Relaxed structures: ZnHfN2

Films of ZnHfN2 with (110) faces were cut to different thicknesses. Each has the bulk's composition, and bare surfaces. The in-plane lattice was held at the bulk's, and all atoms relaxed.

ZnHfN2 (I-42d), relaxed in HSE06:
{"group": "I-42d", "cell": {"a": 4.719, "c": 9.75}, "sites": [["Hf", "4b", 0, 0, 0.5], ["N", "8d", 0.2442, 0.25, 0.625], ["Zn", "4a", 0, 0, 0]]}

The (110) surface of ZnHfN2 (I-42d), 5.0 Å film, relaxed in HSE06:
12
Lattice="5.9023 0.0115 0 -2.1464 5.4982 0 0 0 16.3181" pbc="T T F"
Hf 4.741 2.697 6.353
N 4.815 0.718 6.58
N 0.629 3.346 6.564
Zn 0.96 5.229 6.927
N 3.806 3.445 8.003
Zn 1.86 2.767 8.159
Hf -2.141 5.494 8.159
N 1.94 0.708 8.315
Zn -0.76 2.705 9.391
N 4.847 0.765 9.738
N 0.871 3.701 9.754
Hf 2.978 0.111 9.965

The (110) surface of ZnHfN2 (I-42d), 5.0 Å film, relaxed in PBEsol:
12
Lattice="5.8697 0 0 -2.1452 5.4636 0 0 0 16.3181" pbc="T T F"
Hf 4.684 2.667 6.354
N 4.765 0.691 6.584
N 0.621 3.291 6.588
Zn 0.939 5.161 6.967
N 3.775 3.405 8.016
Hf 5.869 0.001 8.159
Zn 1.85 2.74 8.159
N 1.935 0.706 8.302
Zn -0.736 2.703 9.351
N 4.823 0.776 9.734
N 0.888 3.683 9.73
Hf 2.954 0.129 9.964

The (110) surface of ZnHfN2 (I-42d), 5.0 Å film, relaxed in r2SCAN:
12
Lattice="5.8909 0.0075 0 -2.146 5.4861 0 0 0 16.3181" pbc="T T F"
Hf 4.72 2.689 6.352
N 4.796 0.709 6.582
N 0.629 3.328 6.574
Zn 0.953 5.206 6.939
N 3.795 3.428 8.012
Zn 1.857 2.758 8.159
Hf -2.142 5.483 8.159
N 1.941 0.708 8.306
Zn -0.752 2.704 9.379
N 4.838 0.77 9.737
N 0.877 3.691 9.744
Hf 2.967 0.118 9.966

The (110) surface of ZnHfN2 (I-42d), 6.6 Å film, relaxed in HSE06:
16
Lattice="5.9023 0.0115 0 -2.1464 5.4982 0 0 0 17.9712" pbc="T T F"
Hf 4.784 2.773 6.406
N 4.838 0.783 6.53
N 0.69 3.396 6.583
Zn 1.007 5.288 6.816
N 3.82 3.515 8.025
Hf 0.046 0.064 8.084
Zn 1.874 2.768 8.122
N 1.988 0.708 8.202
N 4.939 0.714 9.769
Zn -1.077 2.763 9.849
Hf 2.998 0.07 9.887
N 0.869 3.509 9.946
Zn -1.945 5.282 11.156
N 1.887 0.778 11.441
N 3.642 3.402 11.388
Hf 1.833 2.767 11.565

The (110) surface of ZnHfN2 (I-42d), 6.6 Å film, relaxed in PBEsol:
16
Lattice="5.8697 0 0 -2.1452 5.4636 0 0 0 17.9712" pbc="T T F"
Hf 4.735 2.752 6.411
N 4.797 0.764 6.538
N 0.689 3.352 6.613
Zn 0.99 5.233 6.859
Hf 0.045 0.069 8.09
Zn 1.865 2.759 8.146
N 3.803 3.474 8.053
N 1.98 0.719 8.201
N 4.915 0.719 9.77
Zn -1.069 2.759 9.826
Hf 2.98 0.069 9.881
N 0.868 3.474 9.919
Zn -1.945 5.233 11.113
N 1.862 0.764 11.433
N 3.624 3.352 11.358
Hf 1.801 2.752 11.561

The (110) surface of ZnHfN2 (I-42d), 6.6 Å film, relaxed in r2SCAN:
16
Lattice="5.8909 0.0075 0 -2.146 5.4861 0 0 0 17.9712" pbc="T T F"
Hf 4.765 2.768 6.405
N 4.819 0.776 6.536
N 0.692 3.38 6.598
Zn 1 5.267 6.836
N 3.816 3.498 8.039
Hf 0.046 0.065 8.087
Zn 1.874 2.766 8.13
N 1.986 0.715 8.2
N 4.931 0.719 9.771
Zn -1.071 2.762 9.841
Hf 2.991 0.069 9.885
N 0.87 3.494 9.932
Zn -1.946 5.263 11.136
N 1.874 0.773 11.436
N 3.638 3.384 11.373
Hf 1.82 2.764 11.566

The (110) surface of ZnHfN2 (I-42d), 8.3 Å film, relaxed in HSE06:
20
Lattice="5.9023 0.0115 0 -2.1464 5.4982 0 0 0 19.6243" pbc="T T F"
Hf 4.733 2.696 6.412
N 0.641 3.334 6.525
N 4.802 0.706 6.557
Zn 0.953 5.222 6.776
Zn 1.822 2.712 8.075
N 3.802 3.433 8.061
Hf 3.747 5.499 8.128
N 1.925 0.658 8.154
Hf 2.947 0.008 9.812
N 4.883 0.673 9.79
Zn -1.063 2.742 9.812
N 0.89 3.462 9.835
Zn 0.019 0.068 11.55
N 1.969 0.723 11.471
Hf 1.884 2.767 11.496
N 3.828 3.471 11.563
Zn 1.121 5.469 12.849
N 4.911 0.951 13.099
N 0.829 3.525 13.067
Hf -1.048 2.862 13.212

The (110) surface of ZnHfN2 (I-42d), 8.3 Å film, relaxed in PBEsol:
20
Lattice="5.8697 0 0 -2.1452 5.4636 0 0 0 19.6243" pbc="T T F"
Hf 4.675 2.663 6.425
N 4.758 0.676 6.576
N 0.63 3.281 6.562
Zn 0.931 5.156 6.825
Zn 1.808 2.691 8.096
N 3.777 3.38 8.095
Hf 3.708 5.446 8.144
N 1.909 0.659 8.155
Hf 2.926 0.006 9.812
N 4.859 0.667 9.803
Zn -1.064 2.726 9.812
N 0.872 3.428 9.822
Zn 0.018 0.066 11.528
N 1.947 0.714 11.469
Hf 1.873 2.754 11.481
N 3.821 3.445 11.53
Zn 1.128 5.445 12.799
N 0.827 3.52 13.049
N 4.908 0.946 13.062
Hf -1.053 2.871 13.199

The (110) surface of ZnHfN2 (I-42d), 8.3 Å film, relaxed in r2SCAN:
20
Lattice="5.8909 0.0075 0 -2.146 5.4861 0 0 0 19.6243" pbc="T T F"
Hf 4.71 2.686 6.415
N 0.638 3.314 6.544
N 4.782 0.695 6.566
Zn 0.945 5.197 6.799
Zn 1.819 2.706 8.084
N 3.794 3.412 8.078
Hf 3.734 5.48 8.134
N 1.92 0.661 8.154
Hf 2.941 0.007 9.812
N 4.877 0.673 9.797
Zn -1.063 2.737 9.812
N 0.883 3.447 9.828
Zn 0.019 0.064 11.54
N 1.959 0.718 11.47
Hf 1.881 2.762 11.49
N 3.828 3.462 11.546
Zn 1.125 5.462 12.825
N 4.912 0.949 13.08
N 0.827 3.528 13.058
Hf -1.053 2.867 13.209

The (110) surface of ZnHfN2 (I-42d), 9.9 Å film, relaxed in HSE06:
24
Lattice="5.9023 0.0115 0 -2.1464 5.4982 0 0 0 21.2774" pbc="T T F"
Hf 4.77 2.742 6.393
N 0.674 3.386 6.508
N 4.838 0.756 6.569
Zn 0.986 5.27 6.797
Zn 1.852 2.757 8.05
N 3.827 3.482 8.03
Hf 0.029 0.036 8.134
N 1.965 0.705 8.178
Hf 2.978 0.057 9.849
N 4.924 0.704 9.81
Zn -1.045 2.78 9.761
N 0.894 3.513 9.8
Hf 1.905 2.806 11.429
Zn 0.028 0.031 11.516
N 1.967 0.764 11.478
N 3.851 3.453 11.467
Hf -1.044 2.785 13.143
N 0.892 3.455 13.099
Zn 2.925 0.007 13.228
N 4.9 0.733 13.247
Zn 2.06 2.521 14.48
N 3.765 3.505 14.709
N 1.748 0.637 14.77
Hf 3.697 5.491 14.885

The (110) surface of ZnHfN2 (I-42d), 9.9 Å film, relaxed in PBEsol:
24
Lattice="5.8697 0 0 -2.1452 5.4636 0 0 0 21.2774" pbc="T T F"
Hf 4.716 2.716 6.414
N 4.798 0.733 6.595
N 0.668 3.34 6.553
Zn 0.971 5.21 6.854
Zn 1.843 2.742 8.08
N 3.805 3.439 8.071
Hf 0.029 0.038 8.158
N 1.958 0.713 8.19
N 4.906 0.707 9.831
Zn -1.042 2.769 9.767
N 0.879 3.485 9.793
Hf 2.965 0.06 9.857
Hf 1.893 2.792 11.42
N 3.834 3.439 11.447
Zn 0.031 0.037 11.511
N 1.951 0.753 11.485
Hf -1.044 2.77 13.119
N 0.885 3.445 13.087
Zn 2.916 0.01 13.197
N 4.877 0.707 13.207
Zn 2.043 2.478 14.423
N 1.741 0.608 14.724
N 3.726 3.465 14.682
Hf 3.643 5.448 14.864

The (110) surface of ZnHfN2 (I-42d), 9.9 Å film, relaxed in r2SCAN:
24
Lattice="5.8909 0.0075 0 -2.146 5.4861 0 0 0 21.2774" pbc="T T F"
Hf 4.748 2.735 6.4
N 0.674 3.37 6.531
N 4.82 0.748 6.581
Zn 0.98 5.248 6.823
Hf 0.029 0.037 8.144
Zn 1.852 2.753 8.063
N 3.82 3.465 8.05
N 1.963 0.711 8.182
N 4.92 0.707 9.821
Zn -1.043 2.776 9.765
N 0.888 3.5 9.796
Hf 2.974 0.057 9.852
Hf 1.901 2.8 11.426
Zn 0.03 0.033 11.513
N 1.961 0.757 11.481
N 3.847 3.45 11.457
Hf -1.044 2.78 13.134
N 0.89 3.454 13.095
Zn 2.925 0.009 13.215
N 4.893 0.722 13.227
Zn 2.053 2.505 14.455
N 1.747 0.627 14.747
N 3.747 3.491 14.697
Hf 3.675 5.478 14.878
